Relaxed structures: Ta3MoGa2C2

In Ta3MoGa2C2, one Ga atom in 8 (next to 6 Ga and 6 Ta) was replaced by Li, Ge or Pb. All runs used one cell of 32 atoms, in which the atoms and the lattice relaxed.

Ta3MoGa2C2 (P3m1), relaxed in r2SCAN:
{"group": "P3m1", "cell": {"a": 3.116, "c": 13.289}, "sites": [["C", "1c", "2/3", "1/3", 0.0924], ["C", "1c", "2/3", "1/3", 0.5854], ["Ga", "1a", 0, 0, 0.3311], ["Ga", "1b", "1/3", "2/3", 0.8389], ["Mo", "1b", "1/3", "2/3", 0.1762], ["Ta", "1a", 0, 0, 0.0009], ["Ta", "1a", 0, 0, 0.6776], ["Ta", "1b", "1/3", "2/3", 0.4932]]}

Ta3MoGa2C2 (P3m1), relaxed in PBEsol:
{"group": "P3m1", "cell": {"a": 3.097, "c": 13.257}, "sites": [["C", "1b", "1/3", "2/3", 0.0926], ["C", "1b", "1/3", "2/3", 0.5853], ["Ga", "1a", 0, 0, 0.3312], ["Ga", "1c", "2/3", "1/3", 0.8388], ["Mo", "1c", "2/3", "1/3", 0.1762], ["Ta", "1a", 0, 0, 0.0009], ["Ta", "1a", 0, 0, 0.6773], ["Ta", "1c", "2/3", "1/3", 0.4934]]}

Ta3MoGa2C2 (P3m1), relaxed in r2SCAN+SOC:
{"group": "P3m1", "cell": {"a": 3.115, "c": 13.286}, "sites": [["C", "1b", "1/3", "2/3", 0.0922], ["C", "1b", "1/3", "2/3", 0.5854], ["Ga", "1a", 0, 0, 0.3312], ["Ga", "1c", "2/3", "1/3", 0.8389], ["Mo", "1c", "2/3", "1/3", 0.1763], ["Ta", "1a", 0, 0, 0.0008], ["Ta", "1a", 0, 0, 0.6776], ["Ta", "1c", "2/3", "1/3", 0.4934]]}

Ta3MoGa2C2 (P3m1), relaxed in HSE06:
{"group": "P3m1", "cell": {"a": 3.109, "c": 13.291}, "sites": [["C", "1c", "2/3", "1/3", 0.0932], ["C", "1c", "2/3", "1/3", 0.5852], ["Ga", "1a", 0, 0, 0.3303], ["Ga", "1b", "1/3", "2/3", 0.839], ["Mo", "1b", "1/3", "2/3", 0.1753], ["Ta", "1a", 0, 0, 0.0022], ["Ta", "1a", 0, 0, 0.6768], ["Ta", "1b", "1/3", "2/3", 0.4937]]}

Ta3MoGa2C2 (P3m1), relaxed in HSEsol:
{"group": "P3m1", "cell": {"a": 3.09, "c": 13.195}, "sites": [["C", "1c", "2/3", "1/3", 0.0932], ["C", "1c", "2/3", "1/3", 0.5852], ["Ga", "1a", 0, 0, 0.3305], ["Ga", "1b", "1/3", "2/3", 0.839], ["Mo", "1b", "1/3", "2/3", 0.1757], ["Ta", "1a", 0, 0, 0.0018], ["Ta", "1a", 0, 0, 0.6771], ["Ta", "1b", "1/3", "2/3", 0.4933]]}

Li substituting for Ga (next to 6 Ga and 6 Ta) in Ta3MoGa2C2 (P3m1), 1 in 8, relaxed in r2SCAN:
{"group": "P3m1", "cell": {"a": 6.198, "c": 13.439}, "sites": [["C", "1c", "2/3", "1/3", 0.4142], ["C", "1c", "2/3", "1/3", 0.9082], ["C", "3d", 0.1676, 0.3352, 0.4155], ["C", "3d", 0.1681, 0.3363, 0.9069], ["Ga", "1b", "1/3", "2/3", 0.6685], ["Ga", "3d", 0.3324, 0.1662, 0.6687], ["Ga", "3d", 0.5052, 0.0105, 0.1613], ["Li", "1a", 0, 0, 0.1608], ["Mo", "1a", 0, 0, 0.8227], ["Mo", "3d", 0.5001, 0.0003, 0.8227], ["Ta", "1a", 0, 0, 0.5075], ["Ta", "1b", "1/3", "2/3", 0.001], ["Ta", "1b", "1/3", "2/3", 0.3213], ["Ta", "3d", 0.0005, 0.5002, 0.5076], ["Ta", "3d", 0.3318, 0.1659, 0.3249], ["Ta", "3d", 0.3322, 0.1661, 0.9968]]}

Li substituting for Ga (next to 6 Ga and 6 Ta) in Ta3MoGa2C2 (P3m1), 1 in 8, relaxed in PBEsol:
{"group": "P3m1", "cell": {"a": 6.168, "c": 13.379}, "sites": [["C", "1c", "2/3", "1/3", 0.4142], ["C", "1c", "2/3", "1/3", 0.9079], ["C", "3d", 0.1675, 0.335, 0.4155], ["C", "3d", 0.1679, 0.3358, 0.9068], ["Ga", "1b", "1/3", "2/3", 0.6685], ["Ga", "3d", 0.3324, 0.1662, 0.6686], ["Ga", "3d", 0.5044, 0.0087, 0.1614], ["Li", "1a", 0, 0, 0.1608], ["Mo", "1a", 0, 0, 0.823], ["Mo", "3d", 0.5001, 0.0002, 0.8228], ["Ta", "1a", 0, 0, 0.5071], ["Ta", "1b", "1/3", "2/3", 0.0005], ["Ta", "1b", "1/3", "2/3", 0.3221], ["Ta", "3d", 0.0004, 0.5002, 0.5074], ["Ta", "3d", 0.332, 0.166, 0.325], ["Ta", "3d", 0.3326, 0.1663, 0.9969]]}

Li substituting for Ga (next to 6 Ga and 6 Ta) in Ta3MoGa2C2 (P3m1), 1 in 8, relaxed in HSE06:
{"group": "P3m1", "cell": {"a": 6.183, "c": 13.444}, "sites": [["C", "1c", "2/3", "1/3", 0.4144], ["C", "1c", "2/3", "1/3", 0.9076], ["C", "3d", 0.1674, 0.3348, 0.4156], ["C", "3d", 0.168, 0.336, 0.9062], ["Ga", "1b", "1/3", "2/3", 0.6694], ["Ga", "3d", 0.3327, 0.1663, 0.6695], ["Ga", "3d", 0.5046, 0.0092, 0.1611], ["Li", "1a", 0, 0, 0.1606], ["Mo", "1a", 0, 0, 0.8235], ["Mo", "3d", 0.5003, 0.0007, 0.8237], ["Ta", "1a", 0, 0, 0.5071], ["Ta", "1b", "1/3", "2/3", 0.3223], ["Ta", "1b", "1/3", "2/3", 0.9995], ["Ta", "3d", 0.0006, 0.5003, 0.5071], ["Ta", "3d", 0.3318, 0.1659, 0.3253], ["Ta", "3d", 0.3321, 0.166, 0.9958]]}

Li substituting for Ga (next to 6 Ga and 6 Ta) in Ta3MoGa2C2 (P3m1), 1 in 8, relaxed in HSEsol:
{"group": "P3m1", "cell": {"a": 6.148, "c": 13.345}, "sites": [["C", "1c", "2/3", "1/3", 0.4145], ["C", "1c", "2/3", "1/3", 0.9076], ["C", "3d", 0.1674, 0.3349, 0.4156], ["C", "3d", 0.168, 0.3361, 0.9061], ["Ga", "1b", "1/3", "2/3", 0.6692], ["Ga", "3d", 0.3326, 0.1663, 0.6693], ["Ga", "3d", 0.5046, 0.0092, 0.1612], ["Li", "1a", 0, 0, 0.1606], ["Mo", "1a", 0, 0, 0.8233], ["Mo", "3d", 0.5004, 0.0009, 0.8233], ["Ta", "1a", 0, 0, 0.5074], ["Ta", "1b", "1/3", "2/3", 0.322], ["Ta", "1b", "1/3", "2/3", 0.9998], ["Ta", "3d", 0.0006, 0.5003, 0.5075], ["Ta", "3d", 0.3319, 0.166, 0.3251], ["Ta", "3d", 0.3322, 0.1661, 0.9962]]}

Ge substituting for Ga (next to 6 Ga and 6 Ta) in Ta3MoGa2C2 (P3m1), 1 in 8, relaxed in r2SCAN:
{"group": "P3m1", "cell": {"a": 6.253, "c": 13.182}, "sites": [["C", "1c", "2/3", "1/3", 0.4133], ["C", "1c", "2/3", "1/3", 0.9092], ["C", "3d", 0.1663, 0.3325, 0.9082], ["C", "3d", 0.1663, 0.3326, 0.4141], ["Ga", "1b", "1/3", "2/3", 0.669], ["Ga", "3d", 0.0061, 0.503, 0.1611], ["Ga", "3d", 0.3335, 0.1667, 0.6688], ["Ge", "1a", 0, 0, 0.1609], ["Mo", "1a", 0, 0, 0.8244], ["Mo", "3d", 0.0004, 0.5002, 0.8243], ["Ta", "1a", 0, 0, 0.5062], ["Ta", "1b", "1/3", "2/3", 0.3226], ["Ta", "1b", "1/3", "2/3", 0.9989], ["Ta", "3d", 0.3319, 0.166, 0.0008], ["Ta", "3d", 0.3322, 0.1661, 0.3209], ["Ta", "3d", 0.5001, 0.0001, 0.506]]}

Ge substituting for Ga (next to 6 Ga and 6 Ta) in Ta3MoGa2C2 (P3m1), 1 in 8, relaxed in PBEsol:
{"group": "P3m1", "cell": {"a": 6.214, "c": 13.162}, "sites": [["C", "1c", "2/3", "1/3", 0.4135], ["C", "1c", "2/3", "1/3", 0.9086], ["C", "3d", 0.1664, 0.3327, 0.9079], ["C", "3d", 0.1664, 0.3328, 0.4142], ["Ga", "1b", "1/3", "2/3", 0.669], ["Ga", "3d", 0.0055, 0.5027, 0.1612], ["Ga", "3d", 0.3333, 0.1667, 0.6688], ["Ge", "1a", 0, 0, 0.161], ["Mo", "1a", 0, 0, 0.8245], ["Mo", "3d", 0.0005, 0.5002, 0.8244], ["Ta", "1a", 0, 0, 0.5061], ["Ta", "1b", "1/3", "2/3", 0.3229], ["Ta", "1b", "1/3", "2/3", 0.9989], ["Ta", "3d", 0.332, 0.166, 0.0005], ["Ta", "3d", 0.3323, 0.1661, 0.3214], ["Ta", "3d", 0.5001, 0.0001, 0.5059]]}

Ge substituting for Ga (next to 6 Ga and 6 Ta) in Ta3MoGa2C2 (P3m1), 1 in 8, relaxed in HSE06:
{"group": "P3m1", "cell": {"a": 6.238, "c": 13.193}, "sites": [["C", "1c", "2/3", "1/3", 0.4134], ["C", "1c", "2/3", "1/3", 0.9084], ["C", "3d", 0.1663, 0.3326, 0.9075], ["C", "3d", 0.1664, 0.3327, 0.4142], ["Ga", "1b", "1/3", "2/3", 0.6697], ["Ga", "3d", 0.0059, 0.5029, 0.161], ["Ga", "3d", 0.3334, 0.1667, 0.6695], ["Ge", "1a", 0, 0, 0.1608], ["Mo", "1a", 0, 0, 0.8256], ["Mo", "3d", 0.0006, 0.5003, 0.8254], ["Ta", "1a", 0, 0, 0.5055], ["Ta", "1b", "1/3", "2/3", 0.3234], ["Ta", "1b", "1/3", "2/3", 0.9978], ["Ta", "3d", 0.3317, 0.1659, 0.9995], ["Ta", "3d", 0.3321, 0.166, 0.3218], ["Ta", "3d", 0.5, 0.0001, 0.5053]]}

Ge substituting for Ga (next to 6 Ga and 6 Ta) in Ta3MoGa2C2 (P3m1), 1 in 8, relaxed in HSEsol:
{"group": "P3m1", "cell": {"a": 6.199, "c": 13.101}, "sites": [["C", "1c", "2/3", "1/3", 0.4135], ["C", "1c", "2/3", "1/3", 0.9083], ["C", "3d", 0.1663, 0.3326, 0.9074], ["C", "3d", 0.1663, 0.3327, 0.4143], ["Ga", "1b", "1/3", "2/3", 0.6696], ["Ga", "3d", 0.0059, 0.503, 0.1611], ["Ga", "3d", 0.3334, 0.1667, 0.6693], ["Ge", "1a", 0, 0, 0.1609], ["Mo", "1a", 0, 0, 0.825], ["Mo", "3d", 0.0004, 0.5002, 0.8248], ["Ta", "1a", 0, 0, 0.506], ["Ta", "1b", "1/3", "2/3", 0.3232], ["Ta", "1b", "1/3", "2/3", 0.9982], ["Ta", "3d", 0.3318, 0.1659, 0], ["Ta", "3d", 0.3321, 0.1661, 0.3215], ["Ta", "3d", 0.5, 0, 0.5058]]}

Pb substituting for Ga (next to 6 Ga and 6 Ta) in Ta3MoGa2C2 (P3m1), 1 in 8, relaxed in r2SCAN:
{"group": "P3m1", "cell": {"a": 6.272, "c": 13.37}, "sites": [["C", "1c", "2/3", "1/3", 0.4194], ["C", "1c", "2/3", "1/3", 0.9023], ["C", "3d", 0.1673, 0.3347, 0.4174], ["C", "3d", 0.1677, 0.3354, 0.9049], ["Ga", "1b", "1/3", "2/3", 0.6689], ["Ga", "3d", 0.3315, 0.1657, 0.6689], ["Ga", "3d", 0.503, 0.006, 0.1611], ["Mo", "1a", 0, 0, 0.8227], ["Mo", "3d", 0.0028, 0.5014, 0.822], ["Pb", "1a", 0, 0, 0.1609], ["Ta", "1a", 0, 0, 0.5081], ["Ta", "1b", "1/3", "2/3", 0.3238], ["Ta", "1b", "1/3", "2/3", 0.998], ["Ta", "3d", 0.0016, 0.5008, 0.5087], ["Ta", "3d", 0.3377, 0.1688, 0.3286], ["Ta", "3d", 0.3377, 0.1689, 0.9927]]}

Pb substituting for Ga (next to 6 Ga and 6 Ta) in Ta3MoGa2C2 (P3m1), 1 in 8, relaxed in PBEsol:
{"group": "P3m1", "cell": {"a": 6.231, "c": 13.348}, "sites": [["C", "1c", "2/3", "1/3", 0.4194], ["C", "1c", "2/3", "1/3", 0.9021], ["C", "3d", 0.1673, 0.3345, 0.4175], ["C", "3d", 0.1675, 0.3351, 0.9047], ["Ga", "1b", "1/3", "2/3", 0.6689], ["Ga", "3d", 0.3318, 0.1659, 0.6689], ["Ga", "3d", 0.5024, 0.0048, 0.1612], ["Mo", "1a", 0, 0, 0.8228], ["Mo", "3d", 0.0026, 0.5013, 0.8221], ["Pb", "1a", 0, 0, 0.161], ["Ta", "1a", 0, 0, 0.508], ["Ta", "1b", "1/3", "2/3", 0.3244], ["Ta", "1b", "1/3", "2/3", 0.9975], ["Ta", "3d", 0.0015, 0.5008, 0.5086], ["Ta", "3d", 0.3374, 0.1687, 0.3287], ["Ta", "3d", 0.3375, 0.1688, 0.9929]]}

Pb substituting for Ga (next to 6 Ga and 6 Ta) in Ta3MoGa2C2 (P3m1), 1 in 8, relaxed in r2SCAN+SOC:
{"group": "P3m1", "cell": {"a": 6.273, "c": 13.354}, "sites": [["C", "1c", "2/3", "1/3", 0.4191], ["C", "1c", "2/3", "1/3", 0.9028], ["C", "3d", 0.1673, 0.3346, 0.4172], ["C", "3d", 0.1676, 0.3352, 0.9052], ["Ga", "1b", "1/3", "2/3", 0.6688], ["Ga", "3d", 0.3316, 0.1658, 0.6688], ["Ga", "3d", 0.5028, 0.0056, 0.1611], ["Mo", "1a", 0, 0, 0.8228], ["Mo", "3d", 0.0026, 0.5013, 0.8222], ["Pb", "1a", 0, 0, 0.161], ["Ta", "1a", 0, 0, 0.5078], ["Ta", "1b", "1/3", "2/3", 0.3238], ["Ta", "1b", "1/3", "2/3", 0.998], ["Ta", "3d", 0.0015, 0.5008, 0.5084], ["Ta", "3d", 0.3375, 0.1688, 0.3284], ["Ta", "3d", 0.3376, 0.1688, 0.993]]}

Pb substituting for Ga (next to 6 Ga and 6 Ta) in Ta3MoGa2C2 (P3m1), 1 in 8, relaxed in HSE06:
{"group": "P3m1", "cell": {"a": 6.257, "c": 13.373}, "sites": [["C", "1c", "2/3", "1/3", 0.4191], ["C", "1c", "2/3", "1/3", 0.9021], ["C", "3d", 0.1673, 0.3345, 0.4174], ["C", "3d", 0.1676, 0.3352, 0.9043], ["Ga", "1b", "1/3", "2/3", 0.6696], ["Ga", "3d", 0.3317, 0.1659, 0.6695], ["Ga", "3d", 0.5023, 0.0045, 0.161], ["Mo", "1a", 0, 0, 0.8238], ["Mo", "3d", 0.0026, 0.5013, 0.8232], ["Pb", "1a", 0, 0, 0.1608], ["Ta", "1a", 0, 0, 0.5074], ["Ta", "1b", "1/3", "2/3", 0.3249], ["Ta", "1b", "1/3", "2/3", 0.9965], ["Ta", "3d", 0.0015, 0.5007, 0.5079], ["Ta", "3d", 0.3371, 0.1685, 0.9919], ["Ta", "3d", 0.3372, 0.1686, 0.329]]}

Pb substituting for Ga (next to 6 Ga and 6 Ta) in Ta3MoGa2C2 (P3m1), 1 in 8, relaxed in HSEsol:
{"group": "P3m1", "cell": {"a": 6.218, "c": 13.277}, "sites": [["C", "1c", "2/3", "1/3", 0.4192], ["C", "1c", "2/3", "1/3", 0.9021], ["C", "3d", 0.1673, 0.3345, 0.4175], ["C", "3d", 0.1676, 0.3352, 0.9043], ["Ga", "1b", "1/3", "2/3", 0.6694], ["Ga", "3d", 0.3318, 0.1659, 0.6694], ["Ga", "3d", 0.5024, 0.0048, 0.1611], ["Mo", "1a", 0, 0, 0.8233], ["Mo", "3d", 0.0025, 0.5013, 0.8226], ["Pb", "1a", 0, 0, 0.161], ["Ta", "1a", 0, 0, 0.5078], ["Ta", "1b", "1/3", "2/3", 0.3245], ["Ta", "1b", "1/3", "2/3", 0.997], ["Ta", "3d", 0.0015, 0.5007, 0.5083], ["Ta", "3d", 0.337, 0.1685, 0.9924], ["Ta", "3d", 0.3372, 0.1686, 0.3287]]}
